Relaxed structures: InGaAl2P4

In InGaAl2P4, every Ga atom was replaced by B or As. Each began in the structure of InGaAl2P4, and the atoms and the lattice relaxed within its symmetry.

InGaAl2P4 (P3m1), relaxed in LDA (Quantum ESPRESSO):
{"group": "P3m1", "cell": {"a": 3.888, "c": 12.84}, "sites": [["Al", "1a", 0, 0, 0.2574], ["Al", "1c", "2/3", "1/3", 0.5002], ["Ga", "1a", 0, 0, 0.7426], ["In", "1c", "2/3", "1/3", 0.9974], ["P", "1a", 0, 0, 0.075], ["P", "1a", 0, 0, 0.5595], ["P", "1c", "2/3", "1/3", 0.3165], ["P", "1c", "2/3", "1/3", 0.8015]]}

InGaAl2P4 (P3m1), relaxed in r2SCAN+D3(BJ) (VASP):
{"group": "P3m1", "cell": {"a": 3.91, "c": 12.923}, "sites": [["Al", "1a", 0, 0, 0.2578], ["Al", "1c", "2/3", "1/3", 0.4999], ["Ga", "1a", 0, 0, 0.7418], ["In", "1c", "2/3", "1/3", 0.9978], ["P", "1a", 0, 0, 0.076], ["P", "1a", 0, 0, 0.5588], ["P", "1c", "2/3", "1/3", 0.3167], ["P", "1c", "2/3", "1/3", 0.8013]]}

InGaAl2P4 (P3m1), relaxed in PBE+D3(BJ) (CP2K):
{"group": "P3m1", "cell": {"a": 3.918, "c": 12.948}, "sites": [["Al", "1a", 0, 0, 0.2583], ["Al", "1c", "2/3", "1/3", 0.4995], ["Ga", "1a", 0, 0, 0.7418], ["In", "1c", "2/3", "1/3", 0.9978], ["P", "1a", 0, 0, 0.0769], ["P", "1a", 0, 0, 0.558], ["P", "1c", "2/3", "1/3", 0.3165], ["P", "1c", "2/3", "1/3", 0.8012]]}

InBAl2P4 (P3m1), relaxed in PBEsol (VASP):
{"group": "P3m1", "cell": {"a": 3.751, "c": 12.681}, "sites": [["Al", "1a", 0, 0, 0.2571], ["Al", "1c", "2/3", "1/3", 0.5106], ["B", "1a", 0, 0, 0.7365], ["In", "1c", "2/3", "1/3", 0.9834], ["P", "1a", 0, 0, 0.073], ["P", "1a", 0, 0, 0.5801], ["P", "1c", "2/3", "1/3", 0.3251], ["P", "1c", "2/3", "1/3", 0.7841]]}

InBAl2P4 (P3m1), relaxed in r2SCAN+D3(BJ) (VASP):
{"group": "P3m1", "cell": {"a": 3.75, "c": 12.648}, "sites": [["Al", "1a", 0, 0, 0.2577], ["Al", "1c", "2/3", "1/3", 0.5099], ["B", "1a", 0, 0, 0.7355], ["In", "1c", "2/3", "1/3", 0.9846], ["P", "1a", 0, 0, 0.074], ["P", "1a", 0, 0, 0.5787], ["P", "1c", "2/3", "1/3", 0.3248], ["P", "1c", "2/3", "1/3", 0.7848]]}

InBAl2P4 (P3m1), relaxed in PBE+D3(BJ) (CP2K):
{"group": "P3m1", "cell": {"a": 3.744, "c": 12.67}, "sites": [["Al", "1a", 0, 0, 0.2583], ["Al", "1c", "2/3", "1/3", 0.5104], ["B", "1a", 0, 0, 0.7354], ["In", "1c", "2/3", "1/3", 0.9831], ["P", "1a", 0, 0, 0.075], ["P", "1a", 0, 0, 0.5792], ["P", "1c", "2/3", "1/3", 0.3256], ["P", "1c", "2/3", "1/3", 0.7831]]}

InAsAl2P4 (P3m1), relaxed in LDA (Quantum ESPRESSO):
{"group": "P3m1", "cell": {"a": 4.081, "c": 11.929}, "sites": [["Al", "1a", 0, 0, 0.2628], ["Al", "1c", "2/3", "1/3", 0.5164], ["As", "1a", 0, 0, 0.7539], ["In", "1c", "2/3", "1/3", 0.9938], ["P", "1a", 0, 0, 0.0644], ["P", "1a", 0, 0, 0.5608], ["P", "1c", "2/3", "1/3", 0.3175], ["P", "1c", "2/3", "1/3", 0.7803]]}

InAsAl2P4 (P3m1), relaxed in r2SCAN+D3(BJ) (VASP):
{"group": "P3m1", "cell": {"a": 4.094, "c": 12.042}, "sites": [["Al", "1a", 0, 0, 0.2617], ["Al", "1c", "2/3", "1/3", 0.5165], ["As", "1a", 0, 0, 0.7533], ["In", "1c", "2/3", "1/3", 0.9926], ["P", "1a", 0, 0, 0.0651], ["P", "1a", 0, 0, 0.5626], ["P", "1c", "2/3", "1/3", 0.3185], ["P", "1c", "2/3", "1/3", 0.7797]]}

InAsAl2P4 (P3m1), relaxed in PBE+D3(BJ) (CP2K):
{"group": "P3m1", "cell": {"a": 4.111, "c": 11.987}, "sites": [["Al", "1a", 0, 0, 0.2641], ["Al", "1c", "2/3", "1/3", 0.5174], ["As", "1a", 0, 0, 0.7532], ["In", "1c", "2/3", "1/3", 0.9931], ["P", "1a", 0, 0, 0.066], ["P", "1a", 0, 0, 0.56], ["P", "1c", "2/3", "1/3", 0.3184], ["P", "1c", "2/3", "1/3", 0.7778]]}
